Relaxed structures: Hf2ZrNi

In Hf2ZrNi, one Ni atom in 8 was replaced by Co, Pd or Au. All runs used one cell of 32 atoms, in which the atoms and the lattice relaxed.

Hf2ZrNi (P4/mmm), relaxed in PBEsol:
{"group": "P4/mmm", "cell": {"a": 3.159, "c": 7.407}, "sites": [["Hf", "2g", 0, 0, 0.2884], ["Ni", "1d", 0.5, 0.5, 0.5], ["Zr", "1c", 0.5, 0.5, 0]]}

Hf2ZrNi (P4/mmm), relaxed in HSEsol:
{"group": "P4/mmm", "cell": {"a": 3.167, "c": 7.433}, "sites": [["Hf", "2g", 0, 0, 0.2894], ["Ni", "1d", 0.5, 0.5, 0.5], ["Zr", "1c", 0.5, 0.5, 0]]}

Hf2ZrNi (P4/mmm), relaxed in HSE06:
{"group": "P4/mmm", "cell": {"a": 3.198, "c": 7.514}, "sites": [["Hf", "2g", 0, 0, 0.2894], ["Ni", "1d", 0.5, 0.5, 0.5], ["Zr", "1c", 0.5, 0.5, 0]]}

Co substituting for Ni in Hf2ZrNi (P4/mmm), 1 in 8, relaxed in r2SCAN:
{"group": "I4/mmm", "cell": {"a": 9.03, "c": 14.929}, "sites": [["Co", "2a", 0, 0, 0], ["Hf", "16n", 0, 0.2491, 0.1045], ["Hf", "16n", 0, 0.2496, 0.3949], ["Ni", "2b", 0, 0, 0.5], ["Ni", "4c", 0, 0.5, 0], ["Ni", "8h", 0.2498, 0.2498, 0], ["Zr", "4d", 0, 0.5, 0.25], ["Zr", "4e", 0, 0, 0.2489], ["Zr", "8f", 0.25, 0.25, 0.25]]}

Co substituting for Ni in Hf2ZrNi (P4/mmm), 1 in 8, relaxed in PBEsol:
{"group": "I4/mmm", "cell": {"a": 8.954, "c": 14.726}, "sites": [["Co", "2a", 0, 0, 0], ["Hf", "16n", 0, 0.249, 0.1053], ["Hf", "16n", 0, 0.2498, 0.3941], ["Ni", "2b", 0, 0, 0.5], ["Ni", "4c", 0, 0.5, 0], ["Ni", "8h", 0.2499, 0.2499, 0.5], ["Zr", "4d", 0, 0.5, 0.25], ["Zr", "4e", 0, 0, 0.2492], ["Zr", "8f", 0.25, 0.25, 0.25]]}

Co substituting for Ni in Hf2ZrNi (P4/mmm), 1 in 8, relaxed in HSEsol:
{"group": "I4/mmm", "cell": {"a": 8.971, "c": 14.801}, "sites": [["Co", "2a", 0, 0, 0], ["Hf", "16n", 0, 0.2487, 0.1049], ["Hf", "16n", 0, 0.25, 0.3949], ["Ni", "2b", 0, 0, 0.5], ["Ni", "4c", 0, 0.5, 0], ["Ni", "8h", 0.2496, 0.2496, 0], ["Zr", "4d", 0, 0.5, 0.25], ["Zr", "4e", 0, 0, 0.2492], ["Zr", "8f", 0.25, 0.25, 0.25]]}

Co substituting for Ni in Hf2ZrNi (P4/mmm), 1 in 8, relaxed in HSE06:
{"group": "I4/mmm", "cell": {"a": 9.057, "c": 14.973}, "sites": [["Co", "2a", 0, 0, 0], ["Hf", "16n", 0, 0.2487, 0.1049], ["Hf", "16n", 0, 0.25, 0.3949], ["Ni", "2b", 0, 0, 0.5], ["Ni", "4c", 0, 0.5, 0], ["Ni", "8h", 0.2492, 0.2492, 0], ["Zr", "4d", 0, 0.5, 0.25], ["Zr", "4e", 0, 0, 0.2491], ["Zr", "8f", 0.25, 0.25, 0.25]]}

Pd substituting for Ni in Hf2ZrNi (P4/mmm), 1 in 8, relaxed in r2SCAN:
{"group": "I4/mmm", "cell": {"a": 9.053, "c": 15.001}, "sites": [["Hf", "16n", 0, 0.2488, 0.3946], ["Hf", "16n", 0, 0.2554, 0.1065], ["Ni", "2b", 0, 0, 0.5], ["Ni", "4c", 0, 0.5, 0], ["Ni", "8h", 0.2498, 0.2498, 0.5], ["Pd", "2a", 0, 0, 0], ["Zr", "4d", 0, 0.5, 0.25], ["Zr", "4e", 0, 0, 0.2486], ["Zr", "8f", 0.25, 0.25, 0.25]]}

Pd substituting for Ni in Hf2ZrNi (P4/mmm), 1 in 8, relaxed in PBEsol:
{"group": "I4/mmm", "cell": {"a": 8.969, "c": 14.826}, "sites": [["Hf", "16n", 0, 0.2488, 0.3939], ["Hf", "16n", 0, 0.2553, 0.1072], ["Ni", "2b", 0, 0, 0.5], ["Ni", "4c", 0, 0.5, 0], ["Ni", "8h", 0.2499, 0.2499, 0], ["Pd", "2a", 0, 0, 0], ["Zr", "4d", 0, 0.5, 0.25], ["Zr", "4e", 0, 0, 0.2486], ["Zr", "8f", 0.25, 0.25, 0.25]]}

Pd substituting for Ni in Hf2ZrNi (P4/mmm), 1 in 8, relaxed in HSEsol:
{"group": "I4/mmm", "cell": {"a": 8.99, "c": 14.885}, "sites": [["Hf", "16n", 0, 0.2488, 0.3943], ["Hf", "16n", 0, 0.2555, 0.1067], ["Ni", "2b", 0, 0, 0.5], ["Ni", "4c", 0, 0.5, 0], ["Ni", "8h", 0.2495, 0.2495, 0], ["Pd", "2a", 0, 0, 0], ["Zr", "4d", 0, 0.5, 0.25], ["Zr", "4e", 0, 0, 0.2483], ["Zr", "8f", 0.25, 0.25, 0.25]]}

Pd substituting for Ni in Hf2ZrNi (P4/mmm), 1 in 8, relaxed in HSE06:
{"group": "I4/mmm", "cell": {"a": 9.078, "c": 15.051}, "sites": [["Hf", "16n", 0, 0.2488, 0.3944], ["Hf", "16n", 0, 0.2555, 0.1066], ["Ni", "2b", 0, 0, 0.5], ["Ni", "4c", 0, 0.5, 0], ["Ni", "8h", 0.2498, 0.2498, 0], ["Pd", "2a", 0, 0, 0], ["Zr", "4d", 0, 0.5, 0.25], ["Zr", "4e", 0, 0, 0.2484], ["Zr", "8f", 0.25, 0.25, 0.25]]}

Au substituting for Ni in Hf2ZrNi (P4/mmm), 1 in 8, relaxed in r2SCAN:
{"group": "I4/mmm", "cell": {"a": 9.049, "c": 15.106}, "sites": [["Au", "2a", 0, 0, 0], ["Hf", "16n", 0, 0.2491, 0.395], ["Hf", "16n", 0, 0.2575, 0.1077], ["Ni", "2b", 0, 0, 0.5], ["Ni", "4c", 0, 0.5, 0], ["Ni", "8h", 0.2478, 0.2478, 0.5], ["Zr", "4d", 0, 0.5, 0.25], ["Zr", "4e", 0, 0, 0.25], ["Zr", "8f", 0.25, 0.25, 0.25]]}

Au substituting for Ni in Hf2ZrNi (P4/mmm), 1 in 8, relaxed in PBEsol:
{"group": "I4/mmm", "cell": {"a": 8.971, "c": 14.908}, "sites": [["Au", "2a", 0, 0, 0], ["Hf", "16n", 0, 0.2488, 0.3942], ["Hf", "16n", 0, 0.2576, 0.1083], ["Ni", "2b", 0, 0, 0.5], ["Ni", "4c", 0, 0.5, 0], ["Ni", "8h", 0.2487, 0.2487, 0.5], ["Zr", "4d", 0, 0.5, 0.25], ["Zr", "4e", 0, 0, 0.2494], ["Zr", "8f", 0.25, 0.25, 0.25]]}

Au substituting for Ni in Hf2ZrNi (P4/mmm), 1 in 8, relaxed in HSEsol:
{"group": "I4/mmm", "cell": {"a": 8.98, "c": 15.011}, "sites": [["Au", "2a", 0, 0, 0], ["Hf", "16n", 0, 0.2494, 0.3949], ["Hf", "16n", 0, 0.2571, 0.1082], ["Ni", "2b", 0, 0, 0.5], ["Ni", "4c", 0, 0.5, 0], ["Ni", "8h", 0.2488, 0.2488, 0.5], ["Zr", "4d", 0, 0.5, 0.25], ["Zr", "4e", 0, 0, 0.2509], ["Zr", "8f", 0.25, 0.25, 0.25]]}

Au substituting for Ni in Hf2ZrNi (P4/mmm), 1 in 8, relaxed in HSE06:
{"group": "I4/mmm", "cell": {"a": 9.061, "c": 15.204}, "sites": [["Au", "2a", 0, 0, 0], ["Hf", "16n", 0, 0.2498, 0.3951], ["Hf", "16n", 0, 0.2567, 0.1084], ["Ni", "2b", 0, 0, 0.5], ["Ni", "4c", 0, 0.5, 0], ["Ni", "8h", 0.2481, 0.2481, 0.5], ["Zr", "4d", 0, 0.5, 0.25], ["Zr", "4e", 0, 0, 0.2516], ["Zr", "8f", 0.25, 0.25, 0.25]]}
